Relaxed structures: CrSiTe3

In CrSiTe3, a fraction x of the Cr atoms was replaced by Cu. Every composition used one cell of 10 atoms with 2 of these sites, and the atoms and the lattice relaxed.

CrSiTe3 (R-3), spin-polarized, relaxed in HSE06+D3(BJ) (our DFT code):
{"group": "R-3", "cell": {"a": 6.694, "c": 19.826}, "sites": [["Cr", "6c", 0, 0, 0.1654], ["Si", "6c", 0, 0, 0.4431], ["Te", "18f", 0.004, 0.3638, 0.4135]]}

CrCuSi2Te6 (R3), spin-polarized, relaxed in rVV10 (our DFT code):
{"group": "R3", "cell": {"a": 6.925, "c": 19.951}, "sites": [["Cr", "3a", 0, 0, 0.8347], ["Cu", "3a", 0, 0, 0.1662], ["Si", "3a", 0, 0, 0.4407], ["Si", "3a", 0, 0, 0.5568], ["Te", "9b", 0.0012, 0.6398, 0.586], ["Te", "9b", 0.0068, 0.367, 0.4145]]}

CrCuSi2Te6 (R3), spin-polarized, relaxed in HSE06+D3(BJ) (our DFT code):
{"group": "R3", "cell": {"a": 6.735, "c": 18.85}, "sites": [["Cr", "3a", 0, 0, 0.8356], ["Cu", "3a", 0, 0, 0.1645], ["Si", "3a", 0, 0, 0.439], ["Si", "3a", 0, 0, 0.5592], ["Te", "9b", 0.0061, 0.3654, 0.4116], ["Te", "9b", 0.0296, 0.6919, 0.9223]]}

CrCuSi2Te6 (R3), spin-polarized, relaxed in LDA (CP2K) (doubtful):
{"group": "R3", "cell": {"a": 6.797, "c": 18.474}, "sites": [["Cr", "3a", 0, 0, 0.1625], ["Cu", "3a", 0, 0, 0.8355], ["Si", "3a", 0, 0, 0.4403], ["Si", "3a", 0, 0, 0.563], ["Te", "9b", 0.0364, 0.6944, 0.7481], ["Te", "9b", 0.0406, 0.3473, 0.9182]]}

CuSiTe3 (R-3), relaxed in rVV10 (our DFT code):
{"group": "R-3", "cell": {"a": 6.925, "c": 19.344}, "sites": [["Cu", "6c", 0, 0, 0.1627], ["Si", "6c", 0, 0, 0.44], ["Te", "18f", 0.0062, 0.6411, 0.411]]}

CuSiTe3 (R-3), relaxed in HSE06+D3(BJ) (our DFT code):
{"group": "R-3", "cell": {"a": 6.731, "c": 17.988}, "sites": [["Cu", "6c", 0, 0, 0.1613], ["Si", "6c", 0, 0, 0.4369], ["Te", "18f", 0.0078, 0.6417, 0.4074]]}
